Co2PdPtNi5 (Cm)

Co2PdPtNi5 was modelled from Co2Pt2Ni5 (C2/m) by replacing 50% of the Pt by Pd in an ordered pattern.

We optimised the atoms and lattice with plane-wave r2SCAN in our DFT code, keeping the symmetry. We then ran PBEsol+SOC (VASP) on the result. For comparison we relaxed it with PBEsol (our DFT code).

Computing times, on virtual CPUs of a shared AMD EPYC server
Method | k-points | One run
r2SCAN (our DFT code) | 9×9×6 | 5 min on 2 CPUs
PBEsol (our DFT code) | 9×9×6 | 3.2 min on 2 CPUs
PBEsol+SOC (VASP) | 9×9×6 | not given
rMS-RPBEl (VASP) | 9×9×6 | not given
r2SCAN (our DFT code, second run) | 9×9×6 | 2.9 min on 2 CPUs
HSE12 (our DFT code) | 9×9×6 | 8.3 min on 16 CPUs
HSE06 (our DFT code) | 9×9×6 | 7.8 min on 16 CPUs
PBEsol+DMFT (w2dynamics) | 10×10×6 | not given
One run is the wall time to compute the 9-atom cell from scratch, at fixed geometry with those k-points, plus any analysis of its bands, orbitals and charges, which differs between methods. DMFT's k-points and times are for primitive cells, which can have fewer atoms, and one run covers its bands and all the iterations of its loop.

r2SCAN tends to overstate a metal's moments. Bulk Co2PdPtNi5 was computed with parallel spins. At its relaxed geometry under PBEsol, the lower of two antiparallel starts ends about 60 meV per magnetic atom higher, and no other order was tried.

data_Co2PdPtNi5
_symmetry_space_group_name_H-M 'Cm'
_symmetry_Int_Tables_number 8
_cell_length_a 10.757
_cell_length_b 3.63
_cell_length_c 5.705
_cell_angle_alpha 90
_cell_angle_beta 108.45
_cell_angle_gamma 90
loop_
_atom_site_label
_atom_site_fract_x
_atom_site_fract_y
_atom_site_fract_z
Co1 0.1179 0 0.6754
Co2 0.8829 0 0.3241
Ni1 0 0 0.0008
Ni2 0.2258 0 0.3302
Ni3 0.7741 0 0.6685
Ni4 0.328 0 0
Ni5 0.6719 0 0.9995
Pd1 0.4432 0 0.6739
Pt1 0.5561 0 0.3276

Formation energy (eV/atom): r2SCAN gives −0.021, PBEsol gives −0.002
Spin moment per atom (μB): r2SCAN gives 0.93, PBEsol gives 0.85, PBEsol+SOC gives 0.84
Volume per atom (Å³): r2SCAN gives 11.74, PBEsol gives 11.50
Bulk modulus (GPa): r2SCAN gives 212, PBEsol gives 231

It has no band gap in r2SCAN, and the states at the Fermi level are mainly Ni d and Co d. Dynamical mean-field theory (PBEsol+DMFT in w2dynamics; U = 7.3 eV and J = 0.88 eV on Co d; U = 8.5 eV and J = 0.93 eV on Ni d; U = 5.1 eV and J = 0.7 eV on Pd d) describes the paramagnet at 600 K. Such results depend on U and J. The paramagnet is a metal whose quasiparticles are damped, so its mass enhancement is rough. It has a mass enhancement of 3.5 and unscreened d moments of up to 1.6 μB.

At 0 K, PBEsol finds no imaginary vibration at the zone centre.